Relaxed structures: Sc2Te

In Sc2Te, every Te atom was replaced by S or Se. Each began in the structure of Sc2Te, and the atoms and the lattice relaxed within its symmetry.

Sc2Te (I4/mmm), relaxed in optB86b-vdW (VASP):
{"group": "I4/mmm", "cell": {"a": 4.087, "c": 16.045}, "sites": [["Sc", "4c", 0, 0.5, 0], ["Sc", "4e", 0, 0, 0.1795], ["Te", "4e", 0, 0, 0.3619]]}

Sc2Te (I4/mmm), relaxed in rMS-RPBEl (VASP):
{"group": "I4/mmm", "cell": {"a": 4.139, "c": 16.192}, "sites": [["Sc", "4c", 0, 0.5, 0], ["Sc", "4e", 0, 0, 0.18], ["Te", "4e", 0, 0, 0.3626]]}

Sc2S (I4/mmm), relaxed in r2SCAN (our DFT code):
{"group": "I4/mmm", "cell": {"a": 3.773, "c": 14.796}, "sites": [["S", "4e", 0, 0, 0.3641], ["Sc", "4c", 0, 0.5, 0], ["Sc", "4e", 0, 0, 0.1823]]}

Sc2S (I4/mmm), relaxed in PBEsol (our DFT code):
{"group": "I4/mmm", "cell": {"a": 3.727, "c": 14.604}, "sites": [["S", "4e", 0, 0, 0.3637], ["Sc", "4c", 0, 0.5, 0], ["Sc", "4e", 0, 0, 0.1819]]}

Sc2S (I4/mmm), relaxed in optB86b-vdW (VASP):
{"group": "I4/mmm", "cell": {"a": 3.753, "c": 14.736}, "sites": [["S", "4e", 0, 0, 0.3634], ["Sc", "4c", 0, 0.5, 0], ["Sc", "4e", 0, 0, 0.1821]]}

Sc2S (I4/mmm), relaxed in r2SCAN+SOC (our DFT code):
{"group": "I4/mmm", "cell": {"a": 3.772, "c": 14.795}, "sites": [["S", "4e", 0, 0, 0.3641], ["Sc", "4c", 0, 0.5, 0], ["Sc", "4e", 0, 0, 0.1824]]}

Sc2S (I4/mmm), relaxed in rMS-RPBEl (VASP):
{"group": "I4/mmm", "cell": {"a": 3.821, "c": 14.934}, "sites": [["S", "4e", 0, 0, 0.3647], ["Sc", "4c", 0, 0.5, 0], ["Sc", "4e", 0, 0, 0.1826]]}

Sc2S (I4/mmm), relaxed in HSE06 (our DFT code):
{"group": "I4/mmm", "cell": {"a": 3.772, "c": 14.771}, "sites": [["S", "4e", 0, 0, 0.3646], ["Sc", "4c", 0, 0.5, 0], ["Sc", "4e", 0, 0, 0.1827]]}

Sc2S (I4/mmm), relaxed in LDA (CP2K):
{"group": "I4/mmm", "cell": {"a": 3.67, "c": 14.461}, "sites": [["S", "4e", 0, 0, 0.3628], ["Sc", "4c", 0, 0.5, 0], ["Sc", "4e", 0, 0, 0.1818]]}

Sc2Se (I4/mmm), relaxed in optB86b-vdW (VASP):
{"group": "I4/mmm", "cell": {"a": 3.875, "c": 15.327}, "sites": [["Sc", "4c", 0, 0.5, 0], ["Sc", "4e", 0, 0, 0.1817], ["Se", "4e", 0, 0, 0.3629]]}

Sc2Se (I4/mmm), relaxed in r2SCAN+SOC (our DFT code):
{"group": "I4/mmm", "cell": {"a": 3.889, "c": 15.378}, "sites": [["Sc", "4c", 0, 0.5, 0], ["Sc", "4e", 0, 0, 0.182], ["Se", "4e", 0, 0, 0.3633]]}

Sc2Se (I4/mmm), relaxed in rMS-RPBEl (VASP):
{"group": "I4/mmm", "cell": {"a": 3.935, "c": 15.517}, "sites": [["Sc", "4c", 0, 0.5, 0], ["Sc", "4e", 0, 0, 0.1825], ["Se", "4e", 0, 0, 0.3638]]}

Sc2Se (I4/mmm), relaxed in HISS (our DFT code):
{"group": "I4/mmm", "cell": {"a": 3.877, "c": 15.358}, "sites": [["Sc", "4c", 0, 0.5, 0], ["Sc", "4e", 0, 0, 0.1823], ["Se", "4e", 0, 0, 0.3628]]}

Sc2Se (I4/mmm), relaxed in LDA (CP2K):
{"group": "I4/mmm", "cell": {"a": 3.796, "c": 15.053}, "sites": [["Sc", "4c", 0, 0.5, 0], ["Sc", "4e", 0, 0, 0.1816], ["Se", "4e", 0, 0, 0.3627]]}

Sc2Se (I4/mmm), held on the lattice of Sc2Te, relaxed in r2SCAN (our DFT code):
{"group": "I4/mmm", "cell": {"a": 4.11, "c": 16.087}, "sites": [["Sc", "4c", 0, 0.5, 0], ["Sc", "4e", 0, 0, 0.1822], ["Se", "4e", 0, 0, 0.3657]]}

Sc2Se (I4/mmm), held on the lattice of Sc2Te, relaxed in PBEsol (our DFT code):
{"group": "I4/mmm", "cell": {"a": 4.06, "c": 15.924}, "sites": [["Sc", "4c", 0, 0.5, 0], ["Sc", "4e", 0, 0, 0.1815], ["Se", "4e", 0, 0, 0.3653]]}

Sc2Se (I4/mmm), held on the lattice of Sc2Te, relaxed in optB86b-vdW (VASP):
{"group": "I4/mmm", "cell": {"a": 4.087, "c": 16.044}, "sites": [["Sc", "4c", 0, 0.5, 0], ["Sc", "4e", 0, 0, 0.1816], ["Se", "4e", 0, 0, 0.3645]]}

Sc2Se (I4/mmm), held on the lattice of Sc2Te, relaxed in r2SCAN+SOC (our DFT code):
{"group": "I4/mmm", "cell": {"a": 4.109, "c": 16.094}, "sites": [["Sc", "4c", 0, 0.5, 0], ["Sc", "4e", 0, 0, 0.1823], ["Se", "4e", 0, 0, 0.3657]]}

Sc2Se (I4/mmm), held on the lattice of Sc2Te, relaxed in rMS-RPBEl (VASP):
{"group": "I4/mmm", "cell": {"a": 4.139, "c": 16.193}, "sites": [["Sc", "4c", 0, 0.5, 0], ["Sc", "4e", 0, 0, 0.1834], ["Se", "4e", 0, 0, 0.3662]]}

Sc2Se (I4/mmm), held on the lattice of Sc2Te, relaxed in HSE06 (our DFT code):
{"group": "I4/mmm", "cell": {"a": 4.095, "c": 16.092}, "sites": [["Sc", "4c", 0, 0.5, 0], ["Sc", "4e", 0, 0, 0.1828], ["Se", "4e", 0, 0, 0.3645]]}

Sc2Se (I4/mmm), held on the lattice of Sc2Te, relaxed in LDA (CP2K):
{"group": "I4/mmm", "cell": {"a": 4.014, "c": 15.807}, "sites": [["Sc", "4c", 0, 0.5, 0], ["Sc", "4e", 0, 0, 0.1814], ["Se", "4e", 0, 0, 0.3644]]}
